Relaxed structures: Ba3TaTi2O9

One point defect at a time was put into Ba3TaTi2O9: O vacancy (next to 1 Ta and 1 Ti); Ba vacancy (site 1 of 2). The perfect cell has 30 atoms. Its lattice was held, and the atoms relaxed.

Ba3TaTi2O9 (P-3m1), relaxed in PBE:
{"group": "P-3m1", "cell": {"a": 5.739, "c": 7.036}, "sites": [["Ba", "1b", 0, 0, 0.5], ["Ba", "2d", "1/3", "2/3", 0.8305], ["O", "3f", 0, 0.5, 0.5], ["O", "6i", 0.166, 0.332, 0.1662], ["Ta", "1a", 0, 0, 0], ["Ti", "2d", "1/3", "2/3", 0.342]]}

A neutral O vacancy (next to 1 Ta and 1 Ti) in Ba3TaTi2O9 (P-3m1), 30-atom cell, relaxed in PBE:
29
Lattice="5.7389 0 0 -2.8695 4.97 0 0 0 14.071" pbc="T T T"
O 1.401 0.825 1.172
Ba 0.016 3.304 1.198
O 2.856 3.344 1.172
Ti 2.804 1.694 2.513
O 2.87 0.035 3.488
Ba 5.726 0.007 3.527
O 1.398 2.506 3.515
O 4.274 2.467 3.488
Ti -0.022 3.326 4.693
O -1.452 4.151 5.845
O -0.015 1.666 5.861
Ba 2.861 1.662 5.876
O 1.419 4.15 5.861
Ta 5.73 0.005 7.037
O 1.431 0.825 8.202
O 4.307 0.827 8.204
Ba 0 3.314 8.226
O 2.87 3.318 8.202
Ti 2.881 1.65 9.407
Ba -2.859 4.964 10.519
O -1.405 2.48 10.556
O 1.449 2.477 10.572
O 0.019 4.947 10.556
Ti 0.032 3.295 11.608
O -0.009 1.631 12.938
Ba 2.899 1.64 12.854
O -1.417 4.131 12.895
O 1.453 4.163 12.938
Ta -2.785 4.921 14.01

A neutral Ba vacancy (site 1 of 2) in Ba3TaTi2O9 (P-3m1), 30-atom cell, relaxed in PBE:
29
Lattice="5.7389 0 0 -2.8695 4.97 0 0 0 14.071" pbc="T T T"
Ta 0.046 0.041 0.126
O 1.412 0.83 1.141
O 4.239 0.842 1.153
O 2.836 3.271 1.153
Ba 0.035 3.348 1.257
Ti 3.018 1.757 2.448
O 4.282 2.487 3.478
O 1.43 2.528 3.553
O 0.022 4.967 3.553
Ti 0.175 3.429 4.528
Ba 2.903 1.691 5.755
O -0.029 1.665 5.944
O -1.454 4.134 5.944
O 1.376 4.122 5.927
Ta 0.045 0.04 6.907
O 4.199 0.813 8.24
Ba 0.002 3.329 8.23
O 2.791 3.251 8.24
O 1.321 0.777 8.251
Ti 2.936 1.71 9.347
O 4.179 2.427 10.528
Ba 0.01 0.02 10.577
O 1.327 2.481 10.609
O -0.07 4.9 10.609
Ti 0.078 3.373 11.718
O -0.078 1.602 12.931
Ba 2.874 1.674 12.894
O -1.534 4.124 12.931
O 1.331 4.096 12.916
